Relaxed structures: NbPtGe

One point defect at a time was put into NbPtGe: Nb vacancy (next to 5 Ge and 5 Pt); Pt vacancy (next to 4 Ge). The perfect cell has 36 atoms. Its lattice was held, and the atoms relaxed.

A neutral Nb vacancy (next to 5 Ge and 5 Pt) in NbPtGe (P21/m), 36-atom cell, relaxed in r2SCAN:
35
Lattice="-6.6595 3.8484 -0.0457 6.6595 3.8484 0.0457 0.1201 -3.8484 -11.3255" pbc="T T T"
Pt -0.934 -2.85 -10.847
Pt -0.934 0.925 -10.847
Ge -4.989 0.953 -10.312
Ge 1.671 0.971 -10.266
Nb -2.99 -0.962 -10.126
Nb 3.657 -0.962 -10.105
Nb 0.211 2.886 -8.98
Nb 0.267 -0.962 -8.894
Ge 4.95 0.855 -8.402
Ge -1.709 1.069 -8.448
Pt -4.082 0.902 -7.989
Pt 2.577 1.023 -7.944
Pt 0.02 0.843 -6.711
Pt 0.02 4.93 -6.711
Ge 2.029 -0.962 -6.576
Ge 1.556 2.886 -6.639
Nb 4.345 2.886 -6.478
Nb -4.296 0.914 -4.828
Ge -1.613 1.017 -4.799
Nb 2.364 1.01 -4.782
Ge -1.613 4.755 -4.799
Pt 0.104 -0.962 -4.621
Pt 0.118 2.886 -4.561
Pt -2.48 2.886 -3.393
Pt 4.201 2.886 -3.315
Ge -4.85 2.886 -2.891
Ge 1.83 2.886 -2.794
Nb -0.182 0.952 -2.401
Nb -0.182 4.821 -2.401
Nb -3.514 4.808 -1.217
Nb 3.146 4.813 -1.171
Ge -1.553 2.886 -1.086
Ge 5.116 2.886 -0.978
Pt 1.044 2.886 -0.457
Pt 1.051 6.735 -0.484

A neutral Nb vacancy (next to 5 Ge and 5 Pt) in NbPtGe (P21/m), 36-atom cell, relaxed in PBEsol:
35
Lattice="-6.5412 3.889 0.0028 6.5412 3.889 -0.0028 0.1994 -3.889 -11.1712" pbc="T T T"
Pt -0.826 -2.903 -10.692
Pt -0.826 0.959 -10.692
Ge -4.793 0.966 -10.18
Ge 1.748 0.979 -10.182
Nb 3.667 -0.972 -9.955
Nb -2.842 -0.972 -9.859
Nb 0.317 2.917 -8.842
Nb 0.338 -0.972 -8.744
Ge 4.942 0.834 -8.313
Ge -1.599 1.11 -8.31
Pt -3.97 0.923 -7.873
Pt 2.571 1.021 -7.876
Pt 0.118 0.874 -6.594
Pt 0.118 4.96 -6.594
Ge 2.094 -0.972 -6.5
Ge 1.704 2.917 -6.495
Nb 4.437 2.917 -6.531
Ge -1.614 1.038 -4.768
Ge -1.614 4.795 -4.768
Nb -4.247 0.983 -4.666
Nb 2.294 0.962 -4.669
Pt 0.084 -0.972 -4.573
Pt 0.108 2.917 -4.543
Pt -2.373 2.917 -3.273
Pt 4.133 2.917 -3.326
Ge -4.753 2.917 -2.798
Ge 1.776 2.917 -2.779
Nb -0.185 0.958 -2.387
Nb -0.185 4.876 -2.387
Nb -3.461 4.868 -1.251
Nb 3.081 4.854 -1.254
Ge -1.558 2.917 -0.979
Ge 4.994 2.917 -1.002
Pt 0.997 2.917 -0.458
Pt 1.018 6.806 -0.468

A neutral Pt vacancy (next to 4 Ge) in NbPtGe (P21/m), 36-atom cell, relaxed in r2SCAN:
35
Lattice="-6.6595 3.8484 -0.0457 6.6595 3.8484 0.0457 0.1201 -3.8484 -11.3255" pbc="T T T"
Pt -0.899 -2.841 -10.897
Pt -0.899 0.917 -10.897
Nb -2.958 -0.962 -10.254
Ge -4.956 0.966 -10.309
Ge 1.704 0.958 -10.264
Nb 3.708 -0.962 -10.058
Nb 0.293 -0.962 -8.955
Nb 0.242 2.886 -8.966
Ge -1.669 0.92 -8.506
Ge 4.99 1.004 -8.46
Pt -4.032 0.961 -7.98
Pt 2.628 0.963 -7.934
Ge 1.631 -0.962 -6.635
Pt -0.068 0.975 -6.645
Ge 1.676 2.886 -6.63
Pt -0.068 4.797 -6.645
Nb -2.284 2.886 -6.542
Nb 4.407 2.886 -6.414
Nb 2.324 0.932 -4.782
Nb -4.336 0.993 -4.827
Pt 0.059 -0.962 -4.58
Pt 0.059 2.886 -4.625
Ge -1.697 1.116 -4.542
Ge -1.697 4.656 -4.542
Pt 4.128 2.886 -3.363
Ge -4.552 2.886 -2.945
Ge 1.766 2.886 -2.831
Nb -0.11 0.872 -2.386
Nb -0.11 4.901 -2.386
Ge -1.527 2.886 -1.337
Nb -3.491 4.711 -1.23
Nb 3.168 4.91 -1.184
Ge 5.082 2.886 -1.006
Pt 1.073 2.886 -0.473
Pt 1.055 6.735 -0.463

A neutral Pt vacancy (next to 4 Ge) in NbPtGe (P21/m), 36-atom cell, relaxed in PBEsol:
35
Lattice="-6.5412 3.889 0.0028 6.5412 3.889 -0.0028 0.1994 -3.889 -11.1712" pbc="T T T"
Pt -0.802 -2.854 -10.74
Pt -0.802 0.909 -10.74
Ge -4.777 0.973 -10.171
Ge 1.764 0.972 -10.174
Nb -2.825 -0.972 -10.061
Nb 3.723 -0.972 -9.862
Nb 0.361 -0.972 -8.81
Nb 0.3 2.917 -8.844
Ge -1.585 0.919 -8.38
Ge 4.956 1.025 -8.383
Pt 2.6 0.977 -7.852
Pt -3.941 0.967 -7.849
Ge 1.73 -0.972 -6.505
Pt 0.014 0.979 -6.536
Nb -2.138 2.917 -6.506
Ge 1.716 2.917 -6.547
Pt 0.014 4.854 -6.536
Nb 4.417 2.917 -6.385
Nb 2.253 1.001 -4.685
Nb 2.253 4.833 -4.685
Pt 0.038 2.917 -4.562
Pt 0.096 -0.972 -4.535
Ge -1.688 1.133 -4.479
Ge -1.688 4.7 -4.479
Pt 4.124 2.917 -3.311
Ge -4.403 2.917 -2.899
Ge 1.76 2.917 -2.785
Nb -0.086 0.873 -2.36
Nb -0.086 4.96 -2.36
Ge -1.508 2.917 -1.356
Nb -3.427 4.761 -1.246
Nb 3.114 4.961 -1.248
Ge 4.984 2.917 -0.962
Pt 1.036 2.917 -0.462
Pt 1.042 6.806 -0.488
